Relaxed structures: Ba2TiSnO6

One point defect at a time was put into Ba2TiSnO6: Ti vacancy; Ti-on-Sn antisite; Ti interstitial. The perfect cell has 40 atoms. Its lattice was held, and the atoms relaxed.

Ba2TiSnO6 (Fm-3m), relaxed in r2SCAN+D3(BJ)-ATM:
{"group": "Fm-3m", "cell": {"a": 8.106}, "sites": [["Ba", "8c", 0.25, 0.25, 0.25], ["O", "24e", 0, 0, 0.2442], ["Sn", "4b", 0, 0, 0.5], ["Ti", "4a", 0, 0, 0]]}

A neutral Ti vacancy in Ba2TiSnO6 (Fm-3m), 40-atom cell, spin-polarized, relaxed in r2SCAN:
{"group": "Pm-3m", "cell": {"a": 8.124}, "sites": [["Ba", "8g", 0.2562, 0.2562, 0.2562], ["O", "6e", 0, 0, 0.2559], ["O", "6f", 0.241, 0.5, 0.5], ["O", "12h", 0, 0.2413, 0.5], ["Sn", "1a", 0, 0, 0], ["Sn", "3c", 0, 0.5, 0.5], ["Ti", "3d", 0, 0, 0.5]]}

A neutral Ti vacancy in Ba2TiSnO6 (Fm-3m), 40-atom cell, spin-polarized, relaxed in PBEsol:
{"group": "Pm-3m", "cell": {"a": 8.089}, "sites": [["Ba", "8g", 0.2572, 0.2572, 0.2572], ["O", "6e", 0, 0, 0.2565], ["O", "6f", 0.2429, 0.5, 0.5], ["O", "12h", 0, 0.2406, 0.5], ["Sn", "1a", 0, 0, 0], ["Sn", "3c", 0, 0.5, 0.5], ["Ti", "3d", 0, 0, 0.5]]}

A neutral Ti vacancy in Ba2TiSnO6 (Fm-3m), 40-atom cell, spin-polarized, relaxed in r2SCAN+D3(BJ)-ATM:
{"group": "Pm-3m", "cell": {"a": 8.106}, "sites": [["Ba", "8g", 0.2561, 0.2561, 0.2561], ["O", "6e", 0, 0, 0.256], ["O", "6f", 0.2418, 0.5, 0.5], ["O", "12h", 0, 0.2414, 0.5], ["Sn", "1a", 0, 0, 0], ["Sn", "3c", 0, 0.5, 0.5], ["Ti", "3d", 0, 0, 0.5]]}

A neutral Ti-on-Sn antisite in Ba2TiSnO6 (Fm-3m), 40-atom cell, relaxed in r2SCAN:
{"group": "R3m", "cell": {"a": 11.489, "c": 14.071}, "sites": [["Ba", "3a", 0, 0, 0.2515], ["Ba", "3a", 0, 0, 0.7507], ["Ba", "9b", 0.0023, 0.5011, 0.2514], ["Ba", "9b", 0.1673, 0.3346, 0.0855], ["O", "9b", 0.0814, 0.1627, 0.9191], ["O", "9b", 0.0853, 0.1706, 0.4127], ["O", "9b", 0.1611, 0.0806, 0.5786], ["O", "9b", 0.1632, 0.0816, 0.0821], ["O", "18c", 0.0047, 0.2535, 0.2516], ["O", "18c", 0.0864, 0.4157, 0.4141], ["Sn", "9b", 0.0005, 0.5003, 0.5006], ["Ti", "3a", 0, 0, 0.0006], ["Ti", "3a", 0, 0, 0.5121], ["Ti", "9b", 0.0093, 0.5046, 0.005]]}

A neutral Ti-on-Sn antisite in Ba2TiSnO6 (Fm-3m), 40-atom cell, relaxed in PBEsol:
{"group": "R3m", "cell": {"a": 11.44, "c": 14.011}, "sites": [["Ba", "3a", 0, 0, 0.0036], ["Ba", "3a", 0, 0, 0.5022], ["Ba", "9b", 0.0027, 0.5013, 0.0031], ["Ba", "9b", 0.1675, 0.335, 0.8373], ["O", "9b", 0.0812, 0.1624, 0.6709], ["O", "9b", 0.0848, 0.1696, 0.1648], ["O", "9b", 0.1618, 0.0809, 0.3305], ["O", "9b", 0.1628, 0.0814, 0.8336], ["O", "18c", 0.0053, 0.2539, 0.0035], ["O", "18c", 0.0867, 0.4155, 0.1654], ["Sn", "9b", 0.0005, 0.5003, 0.2522], ["Ti", "3a", 0, 0, 0.2632], ["Ti", "3a", 0, 0, 0.7524], ["Ti", "9b", 0.0089, 0.5044, 0.7565]]}

A neutral Ti-on-Sn antisite in Ba2TiSnO6 (Fm-3m), 40-atom cell, relaxed in r2SCAN+D3(BJ)-ATM:
{"group": "R3m", "cell": {"a": 11.464, "c": 14.04}, "sites": [["Ba", "3a", 0, 0, 0.2515], ["Ba", "3a", 0, 0, 0.7506], ["Ba", "9b", 0.0023, 0.5011, 0.2513], ["Ba", "9b", 0.1673, 0.3347, 0.0854], ["O", "9b", 0.0814, 0.1628, 0.9191], ["O", "9b", 0.0851, 0.1703, 0.4129], ["O", "9b", 0.1614, 0.0807, 0.5788], ["O", "9b", 0.1632, 0.0816, 0.0821], ["O", "18c", 0.0047, 0.2535, 0.2516], ["O", "18c", 0.0864, 0.4157, 0.4141], ["Sn", "9b", 0.0005, 0.5003, 0.5005], ["Ti", "3a", 0, 0, 0.0006], ["Ti", "3a", 0, 0, 0.5118], ["Ti", "9b", 0.009, 0.5045, 0.0048]]}

A neutral Ti interstitial in Ba2TiSnO6 (Fm-3m), 40-atom cell, spin-polarized, relaxed in r2SCAN:
41
Lattice="5.7445 0 5.7445 5.7445 0 -5.7445 0 8.124 0" pbc="T T T"
Ba 5.745 2.047 -5.706
O 7.136 0.006 -4.347
O 4.299 0.306 -4.271
O 5.489 6.355 -3.06
Ti 5.75 0.114 -2.852
Ba 2.847 2.051 -2.809
Sn 5.479 4.333 -2.827
O 6.119 1.957 -2.629
Ti 7.634 3.423 -2.036
O 9.672 4.077 -1.639
O 4.349 0.059 -1.459
O 3.976 4.116 -1.5
O 7.194 7.938 -1.49
O 1.192 4.094 -1.119
O 6.832 4.127 -0.52
O 8.464 2.111 -0.248
O 2.872 2.024 -0.057
Sn 2.862 8.097 -0.052
Sn 8.612 0.079 -0.007
O 2.828 6.058 0.038
Ba 5.686 6.197 0.037
Ba 11.449 6.169 0.014
Ba 5.683 1.962 0.078
Ti 2.839 4.067 0.07
O 8.691 6.125 0.136
Ti 8.563 4.214 0.221
O 10.16 3.939 1.298
O 4.491 4.048 1.268
O 4.366 8.033 1.429
O 7.134 0.023 1.481
O 1.938 3.894 1.663
O 7.456 4.096 1.871
Ba 3.173 1.6 2.615
Ba 2.883 6.185 2.822
O 5.764 1.951 2.926
Sn 5.702 4.06 2.926
O 5.731 6.158 2.901
Ba 8.551 6.195 2.925
Ti 5.838 8.073 2.915
O 4.388 8.09 4.292
O 7.162 8.092 4.251

A neutral Ti interstitial in Ba2TiSnO6 (Fm-3m), 40-atom cell, spin-polarized, relaxed in PBEsol:
41
Lattice="5.7199 0 5.7199 5.7199 0 -5.7199 0 8.0891 0" pbc="T T T"
Ba 5.728 2.021 -5.702
O 7.098 0.016 -4.326
O 4.279 0.357 -4.249
O 5.436 6.329 -3.085
Ti 5.736 0.12 -2.84
Ba 2.828 2.039 -2.789
Sn 5.451 4.314 -2.822
O 6.169 1.94 -2.56
Ti 7.592 3.383 -2.021
O 9.588 4.054 -1.632
O 4.344 0.069 -1.45
O 3.93 4.098 -1.502
O 7.165 7.843 -1.489
O 1.166 4.086 -1.086
O 6.798 4.129 -0.518
O 8.382 2.118 -0.297
O 2.848 2.027 -0.054
Sn 2.852 8.063 -0.052
Sn 8.573 0.085 -0.012
Ba 5.656 6.178 0.037
Ba 11.401 6.156 0.008
Ba 5.657 1.961 0.082
Ti 2.821 4.05 0.078
O 2.818 6.028 0.051
Ti 8.531 4.2 0.221
O 8.682 6.091 0.163
O 4.48 4.022 1.244
O 10.123 3.867 1.266
O 4.359 7.998 1.428
O 7.101 0.025 1.469
O 1.95 3.885 1.703
O 7.45 4.08 1.87
Ba 3.172 1.597 2.59
Ba 2.874 6.16 2.806
O 5.746 1.94 2.914
Sn 5.675 4.044 2.915
O 5.7 6.129 2.883
Ba 8.511 6.177 2.917
Ti 5.807 8.038 2.893
O 7.131 8.054 4.23
O 4.373 8.056 4.268

A neutral Ti interstitial in Ba2TiSnO6 (Fm-3m), 40-atom cell, spin-polarized, relaxed in r2SCAN+D3(BJ)-ATM:
41
Lattice="5.7318 0 5.7318 5.7318 0 -5.7318 0 8.106 0" pbc="T T T"
Ba 5.732 2.043 -5.695
O 7.118 0.007 -4.338
O 4.289 0.304 -4.262
O 5.48 6.34 -3.054
Ti 5.736 0.115 -2.849
Ba 2.843 2.045 -2.803
Sn 5.474 4.319 -2.82
O 6.096 1.96 -2.627
Ti 7.624 3.417 -2.024
O 9.656 4.069 -1.631
O 4.339 0.057 -1.457
O 3.97 4.105 -1.497
O 7.178 7.927 -1.488
O 1.191 4.085 -1.117
O 6.812 4.113 -0.51
O 8.449 2.11 -0.245
O 2.865 2.02 -0.058
Sn 2.855 8.078 -0.052
Sn 8.593 0.08 -0.008
O 2.821 6.043 0.038
Ba 5.674 6.183 0.033
Ba 11.422 6.153 0.012
Ba 5.669 1.954 0.077
Ti 2.832 4.057 0.069
O 8.669 6.112 0.134
Ti 8.545 4.204 0.224
O 10.143 3.931 1.295
O 4.478 4.038 1.267
O 4.357 8.013 1.426
O 7.119 0.024 1.475
O 1.926 3.885 1.66
O 7.443 4.088 1.87
Ba 3.163 1.598 2.607
Ba 2.874 6.171 2.817
O 5.751 1.947 2.919
Sn 5.69 4.051 2.92
O 5.718 6.143 2.893
Ba 8.535 6.181 2.918
Ti 5.823 8.055 2.906
O 7.145 8.074 4.242
O 4.378 8.072 4.282
